Trigonal Ti2Nb from first principles

The starting structure is that of Ti (P6_3/mmc), with 1/3 of the Ti replaced by Nb in one ordered arrangement.

Method
PBE: plane-wave DFT (VASP), gave the structure
PET-OMat-S: machine-learned potential, relaxed for itself
SCAN: meta-GGA DFT (GPAW), at the PBE geometry

Computing times, on virtual CPUs of a shared server
Method | k-points | One run
PBE (VASP) | 16×16×3 | not given
SCAN (GPAW) | 16×16×3 | 4.3 min on 6 CPUs
PET-OMat-S | n/a | under 1 s on 1 CPU
One run is the wall time to compute the 6-atom cell from scratch, at fixed geometry with those k-points, plus any analysis of its bands, orbitals and charges, which differs between methods.

A machine-learned potential finds that this structure, once disturbed, distorts and gains at least 64 meV per atom. The density of states is a broadened average over interpolated bands, and can be 20% or more from the value at the Fermi level itself.

Structure
The crystal is trigonal, P-3m1 (No. 164), with a = 2.910 Å, c = 14.521 Å. Its sites are Ti 2d (2/3, 1/3, 0.2589), 2d (1/3, 2/3, 0.4177); Nb 2d (1/3, 2/3, 0.0889).

Properties
Property | Method and value
Formation energy (eV/atom) | PBE gives 0.103, PET-OMat-S gives 0.099
Volume per atom (Å³) | PBE gives 17.75, PET-OMat-S gives 17.80
Density of states at E_F (states/eV per atom) | PBE gives 1.37, SCAN gives 1.22

It has no band gap in PBE, and the states at the Fermi level are mainly Ti d and Nb d.

Stability
At 0 K, PET-OMat-S finds it unstable, with imaginary vibration at the zone centre (down to 89i cm⁻¹). In PBE it is unstable against its elements.